Relaxed structures: Sn2Ge3Si7

In Sn2Ge3Si7, every Si atom was replaced by C or Pb. Each began in the structure of Sn2Ge3Si7, and the atoms and the lattice relaxed within its symmetry.

Sn2Ge3Si7 (P3m1), relaxed in rSCAN (VASP):
{"group": "P3m1", "cell": {"a": 3.998, "c": 19.947}, "sites": [["Ge", "1a", 0, 0, 0.1327], ["Ge", "1c", "2/3", "1/3", 0.8491], ["Ge", "1c", "2/3", "1/3", 0.9736], ["Si", "1a", 0, 0, 0.0126], ["Si", "1a", 0, 0, 0.3535], ["Si", "1a", 0, 0, 0.6908], ["Si", "1a", 0, 0, 0.8097], ["Si", "1c", "2/3", "1/3", 0.3176], ["Si", "1c", "2/3", "1/3", 0.5355], ["Si", "1c", "2/3", "1/3", 0.6536], ["Sn", "1a", 0, 0, 0.4846], ["Sn", "1c", "2/3", "1/3", 0.1867]]}

Sn2Ge3C7 (P3m1), unstable to distortion according to a learned potential, relaxed in PBEsol (GPAW):
{"group": "P3m1", "cell": {"a": 3.026, "c": 18.944}, "sites": [["C", "1a", 0, 0, 0.3974], ["C", "1a", 0, 0, 0.682], ["C", "1a", 0, 0, 0.7606], ["C", "1a", 0, 0, 0.9747], ["C", "1c", "2/3", "1/3", 0.374], ["C", "1c", "2/3", "1/3", 0.5732], ["C", "1c", "2/3", "1/3", 0.65], ["Ge", "1a", 0, 0, 0.081], ["Ge", "1c", "2/3", "1/3", 0.8052], ["Ge", "1c", "2/3", "1/3", 0.9362], ["Sn", "1a", 0, 0, 0.5145], ["Sn", "1c", "2/3", "1/3", 0.2512]]}

Sn2Ge3C7 (P3m1), unstable to distortion according to a learned potential, relaxed in rSCAN (VASP):
{"group": "P3m1", "cell": {"a": 3.055, "c": 19.159}, "sites": [["C", "1a", 0, 0, 0.4015], ["C", "1a", 0, 0, 0.6824], ["C", "1a", 0, 0, 0.7602], ["C", "1a", 0, 0, 0.9702], ["C", "1c", "2/3", "1/3", 0.3768], ["C", "1c", "2/3", "1/3", 0.5741], ["C", "1c", "2/3", "1/3", 0.6499], ["Ge", "1a", 0, 0, 0.0755], ["Ge", "1c", "2/3", "1/3", 0.8032], ["Ge", "1c", "2/3", "1/3", 0.9332], ["Sn", "1a", 0, 0, 0.5174], ["Sn", "1c", "2/3", "1/3", 0.2556]]}

Sn2Ge3Pb7 (P3m1), unstable to distortion according to a learned potential, relaxed in PBEsol (GPAW):
{"group": "P3m1", "cell": {"a": 4.541, "c": 23.313}, "sites": [["Ge", "1a", 0, 0, 0.1351], ["Ge", "1c", "2/3", "1/3", 0.8719], ["Ge", "1c", "2/3", "1/3", 0.9786], ["Pb", "1a", 0, 0, 0.0169], ["Pb", "1a", 0, 0, 0.3496], ["Pb", "1a", 0, 0, 0.706], ["Pb", "1a", 0, 0, 0.834], ["Pb", "1c", "2/3", "1/3", 0.2936], ["Pb", "1c", "2/3", "1/3", 0.5221], ["Pb", "1c", "2/3", "1/3", 0.6497], ["Sn", "1a", 0, 0, 0.4739], ["Sn", "1c", "2/3", "1/3", 0.1685]]}

Sn2Ge3Pb7 (P3m1), unstable to distortion according to a learned potential, relaxed in rSCAN (VASP):
{"group": "P3m1", "cell": {"a": 4.596, "c": 23.4}, "sites": [["Ge", "1a", 0, 0, 0.1359], ["Ge", "1c", "2/3", "1/3", 0.8718], ["Ge", "1c", "2/3", "1/3", 0.9781], ["Pb", "1a", 0, 0, 0.0167], ["Pb", "1a", 0, 0, 0.3492], ["Pb", "1a", 0, 0, 0.7045], ["Pb", "1a", 0, 0, 0.8333], ["Pb", "1c", "2/3", "1/3", 0.2954], ["Pb", "1c", "2/3", "1/3", 0.5215], ["Pb", "1c", "2/3", "1/3", 0.65], ["Sn", "1a", 0, 0, 0.474], ["Sn", "1c", "2/3", "1/3", 0.1695]]}
